Computed properties of Hf3Pd2Al3 (P-62m)

This crystal was built from Hf3Pd2In3 (P-62m) by replacing In by Al.

Method
Our DFT code relaxed the cell in r2SCAN, with our DFT code's soft PAW datasets, plane waves to 500 eV, Gaussian smearing of 0.1 eV. A copy was also relaxed with the hybrid HSE06 (our DFT code), the machine-learned potential PET-MAD-S 1.6 and the hybrid HSE03 (our DFT code).

Computing times, on virtual CPUs of a shared AMD EPYC server
Method | k-points | One run
r2SCAN (our DFT code) | 6×6×11 | 67 s on 1 CPU
r2SCAN (VASP) | 6×6×11 | not given
TM (VASP) | 6×6×11 | not given
r2SCAN+SOC (our DFT code) | 6×6×11 | 81 s on 2 CPUs
HSE03 (our DFT code) | 5×5×9 | 1.9 min on 6 CPUs
HSE06 (our DFT code) | 5×5×9 | 2.1 min on 6 CPUs
PET-MAD-S 1.6 | n/a | under 1 s on 1 CPU
PBEsol+DMFT (w2dynamics) | 12×6×6 | not given
One run is the wall time to compute the 8-atom cell from scratch, at fixed geometry with those k-points, plus any analysis of its bands, orbitals and charges, which differs between methods. DMFT's k-points and times are for primitive cells, which can have fewer atoms, and one run covers its bands and all the iterations of its loop.

A machine-learned potential finds that this structure, once disturbed, distorts and gains at least 13 meV per atom. HSE06 tends to make a metal's bands too wide and its moments too large, so a GGA is often nearer to measurement. HSE03 tends to make a metal's bands too wide and its moments too large, so a GGA is often nearer to measurement. HSE03 is the screened hybrid HSE with about the range that was first printed for it, which is shorter than HSE06's. The density of states is a broadened average over interpolated bands, and can be 20% or more from the value at the Fermi level itself.

Structure
data_Hf3Pd2Al3
_symmetry_space_group_name_H-M 'P-62m'
_symmetry_Int_Tables_number 189
_cell_length_a 7.127
_cell_length_b 7.127
_cell_length_c 3.319
_cell_angle_alpha 90
_cell_angle_beta 90
_cell_angle_gamma 120
loop_
_atom_site_label
_atom_site_fract_x
_atom_site_fract_y
_atom_site_fract_z
Pd1 0.3333 0.6667 0.5
Al1 0 0.7695 0.5
Hf1 0 0.4043 0

Properties
Property | Method and value
Formation energy (eV/atom) | r2SCAN gives −0.564, HSE06 gives −0.623, PET-MAD-S 1.6 gives −0.577
Volume per atom (Å³) | r2SCAN gives 18.25, HSE06 gives 18.33, PET-MAD-S 1.6 gives 18.15, HSE03 gives 18.36
Bulk modulus (GPa) | PET-MAD-S 1.6 gives 126
Density of states at E_F (states/eV per atom) | r2SCAN gives 0.53, HSE06 gives 0.43, HSE03 gives 0.47

It has no band gap in r2SCAN. It has none in HSE03 or HSE06 either. Dynamical mean-field theory (PBEsol+DMFT in w2dynamics; U = 5.1 eV and J = 0.7 eV on Pd d) describes the paramagnet at 600 K. Such results depend on U and J. The paramagnet is a Fermi liquid. It has a mass enhancement of 1.0 and no large unscreened d moment.

Stability
At 0 K, PET-MAD-S 1.6 finds it unstable, with imaginary vibration in a supercell of 32 atoms (down to 56i cm⁻¹).